Relaxed structures: TiMo2Si3C6

In TiMo2Si3C6, every Ti atom was replaced by V or Ta. Each began in the structure of TiMo2Si3C6, and the atoms and the lattice relaxed within its symmetry.

TiMo2Si3C6 (P3m1), relaxed in SCAN+rVV10 (VASP):
{"group": "P3m1", "cell": {"a": 3.145, "c": 16.094}, "sites": [["C", "1a", 0, 0, 0.3817], ["C", "1a", 0, 0, 0.8694], ["C", "1b", "1/3", "2/3", 0.0488], ["C", "1b", "1/3", "2/3", 0.6918], ["C", "1c", "2/3", "1/3", 0.2278], ["C", "1c", "2/3", "1/3", 0.5376], ["Mo", "1a", 0, 0, 0.9919], ["Mo", "1b", "1/3", "2/3", 0.1707], ["Si", "1a", 0, 0, 0.501], ["Si", "1c", "2/3", "1/3", 0.3457], ["Si", "1c", "2/3", "1/3", 0.6574], ["Ti", "1b", "1/3", "2/3", 0.8224]]}

VMo2Si3C6 (P3m1), relaxed in r2SCAN (VASP):
{"group": "P3m1", "cell": {"a": 3.126, "c": 15.983}, "sites": [["C", "1a", 0, 0, 0.3837], ["C", "1a", 0, 0, 0.8593], ["C", "1b", "1/3", "2/3", 0.0465], ["C", "1b", "1/3", "2/3", 0.6966], ["C", "1c", "2/3", "1/3", 0.2281], ["C", "1c", "2/3", "1/3", 0.5412], ["Mo", "1a", 0, 0, 0.9865], ["Mo", "1b", "1/3", "2/3", 0.1695], ["Si", "1a", 0, 0, 0.5034], ["Si", "1c", "2/3", "1/3", 0.3466], ["Si", "1c", "2/3", "1/3", 0.6612], ["V", "1b", "1/3", "2/3", 0.8236]]}

VMo2Si3C6 (P3m1), relaxed in PBEsol (VASP):
{"group": "P3m1", "cell": {"a": 3.115, "c": 15.938}, "sites": [["C", "1a", 0, 0, 0.3837], ["C", "1a", 0, 0, 0.8593], ["C", "1b", "1/3", "2/3", 0.0455], ["C", "1b", "1/3", "2/3", 0.6978], ["C", "1c", "2/3", "1/3", 0.2275], ["C", "1c", "2/3", "1/3", 0.5417], ["Mo", "1a", 0, 0, 0.9858], ["Mo", "1b", "1/3", "2/3", 0.1685], ["Si", "1a", 0, 0, 0.5038], ["Si", "1c", "2/3", "1/3", 0.3464], ["Si", "1c", "2/3", "1/3", 0.6621], ["V", "1b", "1/3", "2/3", 0.824]]}

TaMo2Si3C6 (P3m1), relaxed in r2SCAN (VASP):
{"group": "P3m1", "cell": {"a": 3.163, "c": 16.306}, "sites": [["C", "1a", 0, 0, 0.3817], ["C", "1a", 0, 0, 0.8717], ["C", "1b", "1/3", "2/3", 0.0529], ["C", "1b", "1/3", "2/3", 0.6882], ["C", "1c", "2/3", "1/3", 0.2293], ["C", "1c", "2/3", "1/3", 0.5357], ["Mo", "1a", 0, 0, 0.9956], ["Mo", "1b", "1/3", "2/3", 0.1733], ["Si", "1a", 0, 0, 0.4988], ["Si", "1c", "2/3", "1/3", 0.3453], ["Si", "1c", "2/3", "1/3", 0.6531], ["Ta", "1b", "1/3", "2/3", 0.8207]]}

TaMo2Si3C6 (P3m1), relaxed in PBEsol (VASP):
{"group": "P3m1", "cell": {"a": 3.15, "c": 16.275}, "sites": [["C", "1a", 0, 0, 0.3816], ["C", "1a", 0, 0, 0.8722], ["C", "1b", "1/3", "2/3", 0.0523], ["C", "1b", "1/3", "2/3", 0.6888], ["C", "1c", "2/3", "1/3", 0.2288], ["C", "1c", "2/3", "1/3", 0.536], ["Mo", "1a", 0, 0, 0.9953], ["Mo", "1b", "1/3", "2/3", 0.1726], ["Si", "1a", 0, 0, 0.499], ["Si", "1c", "2/3", "1/3", 0.3452], ["Si", "1c", "2/3", "1/3", 0.6536], ["Ta", "1b", "1/3", "2/3", 0.8208]]}

TaMo2Si3C6 (P3m1), relaxed in SCAN+rVV10 (VASP):
{"group": "P3m1", "cell": {"a": 3.152, "c": 16.279}, "sites": [["C", "1a", 0, 0, 0.3819], ["C", "1a", 0, 0, 0.8711], ["C", "1b", "1/3", "2/3", 0.0525], ["C", "1b", "1/3", "2/3", 0.6886], ["C", "1c", "2/3", "1/3", 0.2296], ["C", "1c", "2/3", "1/3", 0.5361], ["Mo", "1a", 0, 0, 0.9949], ["Mo", "1b", "1/3", "2/3", 0.1729], ["Si", "1a", 0, 0, 0.4989], ["Si", "1c", "2/3", "1/3", 0.3455], ["Si", "1c", "2/3", "1/3", 0.6536], ["Ta", "1b", "1/3", "2/3", 0.8207]]}
